Nb8CN7 (C2/m)

The starting structure is that of NbN (P6_3/mmc), with 1/8 of the N replaced by C in one ordered arrangement.

VASP relaxed the cell in r2SCAN, with PBE PAW potentials (C, N, Nb_sv), a 520 eV cutoff, Gaussian smearing of 0.1 eV. A copy was also relaxed with PBEsol (VASP) and the machine-learned potential PET-OMAD-S.

Computing times, on virtual CPUs of a shared AMD EPYC server
Method | k-points | One run
r2SCAN (VASP) | 6×6×6 | not given
r2SCAN (GPAW) | 6×6×6 | 33 min on 8 CPUs
PBEsol (VASP) | 6×6×6 | not given
LAK (VASP) | 6×6×6 | not given
PET-OMAD-S | n/a | under 1 s on 1 CPU
One run is the wall time to compute the 16-atom cell from scratch, at fixed geometry with those k-points, plus any analysis of its bands, orbitals and charges, which differs between methods.

The formation energy's elemental references include diamond-cubic C. The density of states is a broadened average over interpolated bands, and can be 20% or more from the value at the Fermi level itself. The k-mesh alone can make changes of about 3% in the density of states, so its trend here is hardly resolved.

Monoclinic, C2/m (No. 12), with a = 10.341 Å, b = 5.972 Å, c = 7.582 Å, β = 133.0°
C 2d (0, 1/2, 1/2)
N 4f (1/4, 1/4, 1/2), 4g (0, 0.248, 0), 4i (0.7510, 0, 0.001), 2c (0, 0, 1/2)
Nb 4i (0.0417, 0, 0.250), 4i (0.5417, 0, 0.251), 8j (0.2929, 0.249, 0.252)

Property | r2SCAN | PBEsol | PET-OMAD-S
Formation energy (eV/atom) | −1.274 | −1.278 | −1.259
Volume per atom (Å³) | 10.70 | 10.47 | 10.50
Bulk modulus (GPa) | n/a | n/a | 296
Density of states within 0.4 eV of E_F (states/eV per atom) | 0.27 | 0.27 | n/a

It has no band gap in r2SCAN, and the states at the Fermi level are mainly Nb d.

At 0 K, PET-OMAD-S finds no imaginary vibration in a supercell of 64 atoms.